Computed properties of Ga4BP5 (R3m)

The starting structure is that of GaP (F-43m), with 1/5 of the Ga replaced by B in one ordered arrangement.

How was it computed?
Our DFT code relaxed the cell in HSE06, with our DFT code's soft PAW datasets, plane waves to 420 eV, Gaussian smearing of 0.02 eV. That geometry also served for r2SCAN+SOC (our DFT code). A copy was also relaxed with r2SCAN (our DFT code).

Computing times, on virtual CPUs of a shared AMD EPYC server
Method | k-points | One run
HSE06 (our DFT code) | 8×8×8 | 82 s on 12 CPUs
r2SCAN (our DFT code) | 8×8×8 | 1.8 min on 1 CPU
rMS-RPBEl (VASP) | 8×8×8 | not given
r2SCAN+SOC (our DFT code) | 8×8×8 | 2.4 min on 2 CPUs
HISS (our DFT code) | 4×4×4 | 44 s on 2 CPUs
One run is the wall time to compute the 10-atom cell from scratch, at fixed geometry with those k-points, plus any analysis of its bands, orbitals and charges, which differs between methods.

The formation energy's elemental references include orthorhombic P.

Where are the atoms?
The crystal is trigonal (R3m). Its primitive cell in POSCAR format:
Ga4BP5
1.0
3.7401 0 0
1.87 3.239 0
0 -2.1593 15.3689
B P Ga
1 5 4
Direct
0.4017 0.1967 0.795
0.0553 0.8894 0.8341
0.4441 0.1117 0.6676
0.8469 0.3063 0.4594
0.2496 0.5008 0.2511
0.6524 0.6952 0.0428
0.0041 0.9918 0.9876
0.7959 0.4082 0.6123
0.1986 0.6028 0.4041
0.6014 0.7973 0.1959

Ga has 4 P at 2.32 to 2.36 Å; B has 4 P at 1.96 to 2.24 Å.

What is known of its stability?
At 0 K, PBEsol in our DFT code finds no imaginary vibration at the zone centre.

What does the calculation predict?
Method | Band gap (eV) | Formation energy (eV/atom) | Volume per atom (Å³) | Harmonic-mean electron mass (m_e)
HSE06 | 1.42 | −0.345 | 18.62 | n/a
r2SCAN | 0.95 | −0.361 | 18.55 | 0.234
r2SCAN+SOC | 0.86 | n/a | n/a | 0.233

The hybrid HISS in our DFT code disagrees on the band gap, giving 1.83 eV.